Computed properties of HfTiPdZn (P4/mmm)

This crystal was derived from Ti2PtZn (P4/mmm; itself made from CuZr by substitution) by replacing Pt by Pd, then making a 2 + 2 superlattice of Ti and Hf (001) planes.

PBEsol: plane-wave DFT (Quantum ESPRESSO), gave the structure
MACE-MPA-0: machine-learned potential, relaxed for itself

Computing times, on virtual CPUs of a shared server
Method | k-points | One run
PBEsol (Quantum ESPRESSO) | 11×11×3 | 6 min on 8 CPUs
MACE-MPA-0 | n/a | under 1 s on 1 CPU
One run is the wall time to compute the 8-atom cell from scratch, at fixed geometry with those k-points, plus any analysis of its bands, orbitals and charges, which differs between methods.

The density of states is a broadened average over interpolated bands, and can be 20% or more from the value at the Fermi level itself.

{"space_group": "P4/mmm (No. 123)", "abc_angstrom": [3.254, 3.254, 12.299], "angles": [90, 90, 90], "sites": [["Hf", "2h", 0.5, 0.5, 0.1338], ["Ti", "2h", 0.5, 0.5, 0.3824], ["Zn", "2g", 0, 0, 0.2692], ["Pd", "1a", 0, 0, 0], ["Pd", "1b", 0, 0, 0.5]]}

At 0 K, MACE-MPA-0 finds it unstable, with imaginary vibration in a supercell of 32 atoms (down to 58i cm⁻¹).

Formation energy (eV/atom): PBEsol gives −0.391, MACE-MPA-0 gives −0.364
Volume per atom (Å³): PBEsol gives 16.28, MACE-MPA-0 gives 17.00
Bulk modulus (GPa): MACE-MPA-0 gives 111
Density of states within 0.4 eV of E_F (states/eV per atom): PBEsol gives 0.95

It has no band gap in PBEsol, and the states at the Fermi level are mainly Ti d and Hf d.